Relaxed structures: LiNbO3

In LiNbO3, one Li atom in 8 was replaced by Al, Fe or Cu. All runs used one cell of 40 atoms, in which the atoms and the lattice relaxed.

LiNbO3 (R3c), relaxed in HSE03 (our DFT code):
{"group": "R3c", "cell": {"a": 5.135, "c": 13.85}, "sites": [["Li", "6a", 0, 0, 0.0005], ["Nb", "6a", 0, 0, 0.2821], ["O", "18b", 0.0093, 0.3811, 0.0522]]}

LiNbO3 (R3c), relaxed in LDA (SIESTA):
{"group": "R3c", "cell": {"a": 5.094, "c": 13.669}, "sites": [["Li", "6a", 0, 0, 0.0008], ["Nb", "6a", 0, 0, 0.2839], ["O", "18b", 0.0132, 0.3776, 0.0515]]}

Al substituting for Li in LiNbO3 (R3c), 1 in 8, spin-polarized, relaxed in r2SCAN (our DFT code):
{"group": "R3", "cell": {"a": 10.233, "c": 13.943}, "sites": [["Al", "3a", 0, 0, 0.0145], ["Li", "3a", 0, 0, 0.506], ["Li", "9b", 0.1637, 0.3378, 0.8253], ["Li", "9b", 0.1657, 0.3396, 0.3322], ["Nb", "3a", 0, 0, 0.2167], ["Nb", "3a", 0, 0, 0.7177], ["Nb", "9b", 0.1669, 0.833, 0.5491], ["Nb", "9b", 0.1673, 0.8251, 0.0466], ["O", "9b", 0.0022, 0.1903, 0.4519], ["O", "9b", 0.0073, 0.6865, 0.4513], ["O", "9b", 0.0079, 0.3161, 0.9485], ["O", "9b", 0.0147, 0.1513, 0.1082], ["O", "9b", 0.0185, 0.8554, 0.6147], ["O", "9b", 0.1644, 0.1632, 0.9536], ["O", "9b", 0.1725, 0.0205, 0.7794], ["O", "9b", 0.1749, 0.1554, 0.2827]]}

Al substituting for Li in LiNbO3 (R3c), 1 in 8, spin-polarized, relaxed in r2SCAN+rVV10 (our DFT code):
{"group": "R3", "cell": {"a": 10.198, "c": 13.9}, "sites": [["Al", "3a", 0, 0, 0.0143], ["Li", "3a", 0, 0, 0.506], ["Li", "9b", 0.1637, 0.3376, 0.8262], ["Li", "9b", 0.1657, 0.3395, 0.3325], ["Nb", "3a", 0, 0, 0.2168], ["Nb", "3a", 0, 0, 0.7178], ["Nb", "9b", 0.1663, 0.8328, 0.5489], ["Nb", "9b", 0.1676, 0.8252, 0.0464], ["O", "9b", 0.0027, 0.189, 0.4517], ["O", "9b", 0.0075, 0.6857, 0.4512], ["O", "9b", 0.0081, 0.317, 0.9485], ["O", "9b", 0.0138, 0.1513, 0.1083], ["O", "9b", 0.0171, 0.8546, 0.6148], ["O", "9b", 0.1639, 0.1635, 0.9533], ["O", "9b", 0.1729, 0.0197, 0.7795], ["O", "9b", 0.1752, 0.1569, 0.2823]]}

Fe substituting for Li in LiNbO3 (R3c), 1 in 8, spin-polarized, relaxed in r2SCAN (our DFT code):
{"group": "R3", "cell": {"a": 10.299, "c": 13.902}, "sites": [["Fe", "3a", 0, 0, 0.0127], ["Li", "3a", 0, 0, 0.5027], ["Li", "9b", 0.0012, 0.4993, 0.4979], ["Li", "9b", 0.1665, 0.3356, 0.3317], ["Nb", "3a", 0, 0, 0.2122], ["Nb", "3a", 0, 0, 0.7188], ["Nb", "9b", 0.0026, 0.5007, 0.2166], ["Nb", "9b", 0.1688, 0.8266, 0.0479], ["O", "9b", 0.004, 0.8201, 0.9484], ["O", "9b", 0.0052, 0.6883, 0.4485], ["O", "9b", 0.0052, 0.3152, 0.948], ["O", "9b", 0.006, 0.1887, 0.4492], ["O", "9b", 0.0171, 0.8556, 0.6148], ["O", "9b", 0.0175, 0.1641, 0.1141], ["O", "9b", 0.172, 0.1493, 0.2818], ["O", "9b", 0.1721, 0.0228, 0.7808]]}

Fe substituting for Li in LiNbO3 (R3c), 1 in 8, spin-polarized, relaxed in PBEsol (our DFT code):
{"group": "R3", "cell": {"a": 10.259, "c": 13.866}, "sites": [["Fe", "3a", 0, 0, 0.0165], ["Li", "3a", 0, 0, 0.4987], ["Li", "9b", 0.003, 0.5012, 0.4993], ["Li", "9b", 0.1661, 0.334, 0.3319], ["Nb", "3a", 0, 0, 0.215], ["Nb", "3a", 0, 0, 0.7164], ["Nb", "9b", 0.002, 0.4994, 0.2153], ["Nb", "9b", 0.1663, 0.8303, 0.0479], ["O", "9b", 0.0035, 0.687, 0.4486], ["O", "9b", 0.004, 0.8204, 0.9473], ["O", "9b", 0.006, 0.3157, 0.9474], ["O", "9b", 0.0064, 0.1908, 0.448], ["O", "9b", 0.0137, 0.1629, 0.1164], ["O", "9b", 0.0176, 0.8559, 0.6142], ["O", "9b", 0.1724, 0.1494, 0.283], ["O", "9b", 0.1724, 0.0239, 0.7802]]}

Fe substituting for Li in LiNbO3 (R3c), 1 in 8, spin-polarized, relaxed in r2SCAN+rVV10 (our DFT code):
{"group": "R3", "cell": {"a": 10.259, "c": 13.859}, "sites": [["Fe", "3a", 0, 0, 0.0127], ["Li", "3a", 0, 0, 0.5026], ["Li", "9b", 0.0015, 0.4997, 0.4984], ["Li", "9b", 0.1666, 0.3355, 0.3319], ["Nb", "3a", 0, 0, 0.2122], ["Nb", "3a", 0, 0, 0.7186], ["Nb", "9b", 0.0028, 0.5008, 0.2163], ["Nb", "9b", 0.1687, 0.8268, 0.0478], ["O", "9b", 0.0047, 0.8209, 0.948], ["O", "9b", 0.0053, 0.6871, 0.4485], ["O", "9b", 0.0056, 0.3164, 0.948], ["O", "9b", 0.0066, 0.1877, 0.4491], ["O", "9b", 0.0158, 0.8547, 0.6148], ["O", "9b", 0.016, 0.164, 0.1143], ["O", "9b", 0.1722, 0.1507, 0.2818], ["O", "9b", 0.1725, 0.022, 0.7809]]}
